Relaxed structures: MgY2SiO6

In MgY2SiO6, every Y atom was replaced by Al, Sc, In or Lu. Each began in the structure of MgY2SiO6, and the atoms and the lattice relaxed within its symmetry.

MgY2SiO6 (R-3), relaxed in PBEsol (VASP):
{"group": "R-3", "cell": {"a": 5.305, "c": 12.566}, "sites": [["Mg", "3a", 0, 0, 0], ["O", "18f", 0.0273, 0.4334, 0.2479], ["Si", "3b", 0, 0, 0.5], ["Y", "6c", 0, 0, 0.2557]]}

MgY2SiO6 (R-3), relaxed in r2SCAN+rVV10 (VASP):
{"group": "R-3", "cell": {"a": 5.291, "c": 12.578}, "sites": [["Mg", "3a", 0, 0, 0], ["O", "18f", 0.0258, 0.4363, 0.2474], ["Si", "3b", 0, 0, 0.5], ["Y", "6c", 0, 0, 0.2539]]}

MgAl2SiO6 (R-3), relaxed in PBEsol (VASP):
{"group": "R-3", "cell": {"a": 4.893, "c": 12.987}, "sites": [["Al", "6c", 0, 0, 0.3017], ["Mg", "3a", 0, 0, 0], ["O", "18f", 0.0072, 0.2923, 0.4139], ["Si", "3b", 0, 0, 0.5]]}

MgAl2SiO6 (R-3), relaxed in r2SCAN+rVV10 (VASP):
{"group": "R-3", "cell": {"a": 4.865, "c": 12.926}, "sites": [["Al", "6c", 0, 0, 0.3016], ["Mg", "3a", 0, 0, 0], ["O", "18f", 0.0072, 0.7143, 0.414], ["Si", "3b", 0, 0, 0.5]]}

MgSc2SiO6 (R-3), relaxed in PBEsol (VASP):
{"group": "R-3", "cell": {"a": 5.191, "c": 12.665}, "sites": [["Mg", "3a", 0, 0, 0], ["O", "18f", 0.0347, 0.2939, 0.5843], ["Sc", "6c", 0, 0, 0.2786], ["Si", "3b", 0, 0, 0.5]]}

MgSc2SiO6 (R-3), relaxed in r2SCAN+rVV10 (VASP):
{"group": "R-3", "cell": {"a": 5.18, "c": 12.577}, "sites": [["Mg", "3a", 0, 0, 0], ["O", "18f", 0.0374, 0.4099, 0.2505], ["Sc", "6c", 0, 0, 0.2755], ["Si", "3b", 0, 0, 0.5]]}

MgIn2SiO6 (R-3), relaxed in PBEsol (VASP):
{"group": "R-3", "cell": {"a": 5.239, "c": 12.942}, "sites": [["In", "6c", 0, 0, 0.2702], ["Mg", "3a", 0, 0, 0], ["O", "18f", 0.0352, 0.4113, 0.2485], ["Si", "3b", 0, 0, 0.5]]}

MgIn2SiO6 (R-3), relaxed in r2SCAN+rVV10 (VASP):
{"group": "R-3", "cell": {"a": 5.217, "c": 12.86}, "sites": [["In", "6c", 0, 0, 0.2676], ["Mg", "3a", 0, 0, 0], ["O", "18f", 0.0339, 0.4123, 0.2482], ["Si", "3b", 0, 0, 0.5]]}

MgLu2SiO6 (R-3), relaxed in PBEsol (VASP):
{"group": "R-3", "cell": {"a": 5.289, "c": 12.505}, "sites": [["Lu", "6c", 0, 0, 0.261], ["Mg", "3a", 0, 0, 0], ["O", "18f", 0.0308, 0.4266, 0.249], ["Si", "3b", 0, 0, 0.5]]}

MgLu2SiO6 (R-3), relaxed in r2SCAN+rVV10 (VASP):
{"group": "R-3", "cell": {"a": 5.27, "c": 12.461}, "sites": [["Lu", "6c", 0, 0, 0.2582], ["Mg", "3a", 0, 0, 0], ["O", "18f", 0.0287, 0.4291, 0.2484], ["Si", "3b", 0, 0, 0.5]]}

MgIn2SiO6 (R-3), held on the lattice of MgY2SiO6, relaxed in r2SCAN (VASP):
{"group": "R-3", "cell": {"a": 5.304, "c": 12.616}, "sites": [["In", "6c", 0, 0, 0.2673], ["Mg", "3a", 0, 0, 0], ["O", "18f", 0.0369, 0.4115, 0.2489], ["Si", "3b", 0, 0, 0.5]]}

MgIn2SiO6 (R-3), held on the lattice of MgY2SiO6, relaxed in PBEsol (VASP):
{"group": "R-3", "cell": {"a": 5.305, "c": 12.566}, "sites": [["In", "6c", 0, 0, 0.2671], ["Mg", "3a", 0, 0, 0], ["O", "18f", 0.0365, 0.4109, 0.2491], ["Si", "3b", 0, 0, 0.5]]}

MgIn2SiO6 (R-3), held on the lattice of MgY2SiO6, relaxed in r2SCAN+rVV10 (VASP):
{"group": "R-3", "cell": {"a": 5.291, "c": 12.578}, "sites": [["In", "6c", 0, 0, 0.2662], ["Mg", "3a", 0, 0, 0], ["O", "18f", 0.0359, 0.4117, 0.2488], ["Si", "3b", 0, 0, 0.5]]}
